Relaxed structures: ZnS

One point defect at a time was put into ZnS: Zn vacancy; Zn interstitial; H interstitial. The perfect cell has 32 atoms. Its lattice was held, and the atoms relaxed.

A neutral Zn vacancy in ZnS (F-43m), 32-atom cell, spin-polarized, relaxed in LDA (VASP):
{"group": "I-43m", "cell": {"a": 10.613}, "sites": [["S", "8c", 0.1192, 0.1192, 0.8808], ["S", "24g", 0.1254, 0.3744, 0.6256], ["Zn", "6b", 0, 0, 0.5], ["Zn", "24g", 0.0031, 0.2462, 0.7538]]}

A neutral Zn interstitial in ZnS (F-43m), 32-atom cell, relaxed in LDA (VASP):
{"group": "I-43m", "cell": {"a": 10.613}, "sites": [["S", "8c", 0.1377, 0.1377, 0.1377], ["S", "24g", 0.1225, 0.1225, 0.6244], ["Zn", "2a", 0, 0, 0], ["Zn", "8c", 0.2391, 0.2391, 0.7609], ["Zn", "12d", 0, 0.25, 0.5], ["Zn", "12e", 0, 0, 0.2495]]}

A neutral H interstitial in ZnS (F-43m), 32-atom cell, spin-polarized, relaxed in LDA (VASP):
{"group": "R3m", "cell": {"a": 15.009, "c": 9.191}, "sites": [["H", "3a", 0, 0, 0.3881], ["S", "3a", 0, 0, 0.5633], ["S", "9b", 0.0856, 0.1713, 0.1598], ["S", "9b", 0.1669, 0.3337, 0.8322], ["S", "9b", 0.1701, 0.0851, 0.8398], ["S", "18c", 0.0837, 0.4168, 0.1651], ["Zn", "3a", 0, 0, 0.2093], ["Zn", "9b", 0.0029, 0.5014, 0.2512], ["Zn", "9b", 0.0839, 0.1677, 0.9119], ["Zn", "9b", 0.174, 0.087, 0.5915], ["Zn", "18c", 0.0835, 0.4163, 0.9148]]}
